Relaxed structures: GeSi3C3Sn

In GeSi3C3Sn, every Si atom was replaced by Mo, Hf, Ta or Pb. Each began in the structure of GeSi3C3Sn, and the atoms and the lattice relaxed within its symmetry.

GeSi3C3Sn (Amm2), relaxed in BEEF-vdW (VASP):
{"group": "Amm2", "cell": {"a": 3.354, "b": 6.949, "c": 9.847}, "sites": [["C", "2a", 0, 0, 0.5219], ["C", "4e", 0.5, 0.2273, 0.74], ["Ge", "2a", 0, 0, 0.0054], ["Si", "2b", 0.5, 0, 0.8457], ["Si", "4d", 0, 0.2201, 0.6359], ["Sn", "2b", 0.5, 0, 0.3751]]}

GeSi3C3Sn (Amm2), relaxed in HISS (our DFT code):
{"group": "Amm2", "cell": {"a": 3.344, "b": 6.816, "c": 9.644}, "sites": [["C", "2a", 0, 0, 0.5198], ["C", "4e", 0.5, 0.2304, 0.7409], ["Ge", "2a", 0, 0, 0.0029], ["Si", "2b", 0.5, 0, 0.848], ["Si", "4d", 0, 0.2226, 0.6355], ["Sn", "2b", 0.5, 0, 0.3766]]}

GeMo3C3Sn (Amm2), relaxed in r2SCAN (our DFT code):
{"group": "Amm2", "cell": {"a": 3.42, "b": 7.305, "c": 10.09}, "sites": [["C", "2a", 0, 0, 0.502], ["C", "4e", 0.5, 0.2346, 0.2382], ["Ge", "2a", 0, 0, 0.0193], ["Mo", "2b", 0.5, 0, 0.8214], ["Mo", "4d", 0, 0.1921, 0.6532], ["Sn", "2b", 0.5, 0, 0.3747]]}

GeMo3C3Sn (Amm2), relaxed in PBEsol (our DFT code):
{"group": "Amm2", "cell": {"a": 3.401, "b": 7.271, "c": 10.029}, "sites": [["C", "2a", 0, 0, 0.5022], ["C", "4e", 0.5, 0.2344, 0.2381], ["Ge", "2a", 0, 0, 0.0203], ["Mo", "2b", 0.5, 0, 0.8209], ["Mo", "4d", 0, 0.1921, 0.6527], ["Sn", "2b", 0.5, 0, 0.3749]]}

GeMo3C3Sn (Amm2), relaxed in BEEF-vdW (VASP):
{"group": "Amm2", "cell": {"a": 3.442, "b": 7.379, "c": 10.186}, "sites": [["C", "2a", 0, 0, 0.5031], ["C", "4e", 0.5, 0.2357, 0.2376], ["Ge", "2a", 0, 0, 0.0195], ["Mo", "2b", 0.5, 0, 0.8205], ["Mo", "4d", 0, 0.1909, 0.6535], ["Sn", "2b", 0.5, 0, 0.3749]]}

GeMo3C3Sn (Amm2), relaxed in HSE06 (our DFT code):
{"group": "Amm2", "cell": {"a": 3.391, "b": 7.294, "c": 10.058}, "sites": [["C", "2a", 0, 0, 0.5021], ["C", "4e", 0.5, 0.2338, 0.2375], ["Ge", "2a", 0, 0, 0.0208], ["Mo", "2b", 0.5, 0, 0.8202], ["Mo", "4d", 0, 0.1905, 0.6537], ["Sn", "2b", 0.5, 0, 0.3746]]}

GeHf3C3Sn (Amm2), relaxed in PBEsol (our DFT code):
{"group": "Amm2", "cell": {"a": 3.517, "b": 7.623, "c": 10.827}, "sites": [["C", "2a", 0, 0, 0.4984], ["C", "4e", 0.5, 0.2477, 0.749], ["Ge", "2a", 0, 0, 0.0166], ["Hf", "2b", 0.5, 0, 0.8408], ["Hf", "4d", 0, 0.2118, 0.6372], ["Sn", "2b", 0.5, 0, 0.3718]]}

GeHf3C3Sn (Amm2), relaxed in BEEF-vdW (VASP):
{"group": "Amm2", "cell": {"a": 3.573, "b": 7.728, "c": 11.019}, "sites": [["C", "2a", 0, 0, 0.501], ["C", "4e", 0.5, 0.2441, 0.7471], ["Ge", "2a", 0, 0, 0.0156], ["Hf", "2b", 0.5, 0, 0.8403], ["Hf", "4d", 0, 0.2122, 0.6374], ["Sn", "2b", 0.5, 0, 0.374]]}

GeHf3C3Sn (Amm2), relaxed in HSE06 (our DFT code):
{"group": "Amm2", "cell": {"a": 3.537, "b": 7.667, "c": 10.947}, "sites": [["C", "2a", 0, 0, 0.4979], ["C", "4e", 0.5, 0.2456, 0.7487], ["Ge", "2a", 0, 0, 0.0167], ["Hf", "2b", 0.5, 0, 0.8413], ["Hf", "4d", 0, 0.213, 0.6368], ["Sn", "2b", 0.5, 0, 0.373]]}

GeTa3C3Sn (Amm2), relaxed in BEEF-vdW (VASP):
{"group": "Amm2", "cell": {"a": 3.455, "b": 7.486, "c": 10.699}, "sites": [["C", "2a", 0, 0, 0.5052], ["C", "4e", 0.5, 0.2442, 0.2463], ["Ge", "2a", 0, 0, 0.0147], ["Sn", "2b", 0.5, 0, 0.3727], ["Ta", "2b", 0.5, 0, 0.827], ["Ta", "4d", 0, 0.2028, 0.6439]]}

GeTa3C3Sn (Amm2), relaxed in HSE06 (our DFT code):
{"group": "Amm2", "cell": {"a": 3.447, "b": 7.429, "c": 10.455}, "sites": [["C", "2a", 0, 0, 0.4999], ["C", "4e", 0.5, 0.2446, 0.2467], ["Ge", "2a", 0, 0, 0.0171], ["Sn", "2b", 0.5, 0, 0.3706], ["Ta", "2b", 0.5, 0, 0.8312], ["Ta", "4d", 0, 0.2005, 0.6439]]}

GePb3C3Sn (Amm2), relaxed in PBEsol (our DFT code):
{"group": "Amm2", "cell": {"a": 3.798, "b": 7.82, "c": 11.168}, "sites": [["C", "2a", 0, 0, 0.493], ["C", "4e", 0.5, 0.242, 0.2538], ["Ge", "2a", 0, 0, 0.0054], ["Pb", "2b", 0.5, 0, 0.8507], ["Pb", "4d", 0, 0.2287, 0.6337], ["Sn", "2b", 0.5, 0, 0.3759]]}

GePb3C3Sn (Amm2), relaxed in BEEF-vdW (VASP):
{"group": "Amm2", "cell": {"a": 3.885, "b": 8.005, "c": 11.459}, "sites": [["C", "2a", 0, 0, 0.4922], ["C", "4e", 0.5, 0.2422, 0.2539], ["Ge", "2a", 0, 0, 0.0056], ["Pb", "2b", 0.5, 0, 0.8506], ["Pb", "4d", 0, 0.2286, 0.6338], ["Sn", "2b", 0.5, 0, 0.3762]]}

GePb3C3Sn (Amm2), relaxed in HSE06 (our DFT code):
{"group": "Amm2", "cell": {"a": 3.825, "b": 7.784, "c": 11.096}, "sites": [["C", "2a", 0, 0, 0.4941], ["C", "4e", 0.5, 0.2435, 0.2531], ["Ge", "2a", 0, 0, 0.0034], ["Pb", "2b", 0.5, 0, 0.8523], ["Pb", "4d", 0, 0.2303, 0.6338], ["Sn", "2b", 0.5, 0, 0.3763]]}

GePb3C3Sn (Amm2), relaxed in HISS (our DFT code):
{"group": "Amm2", "cell": {"a": 3.813, "b": 7.702, "c": 10.949}, "sites": [["C", "2a", 0, 0, 0.495], ["C", "4e", 0.5, 0.2441, 0.2527], ["Ge", "2a", 0, 0, 0.002], ["Pb", "2b", 0.5, 0, 0.8534], ["Pb", "4d", 0, 0.2315, 0.6339], ["Sn", "2b", 0.5, 0, 0.3764]]}
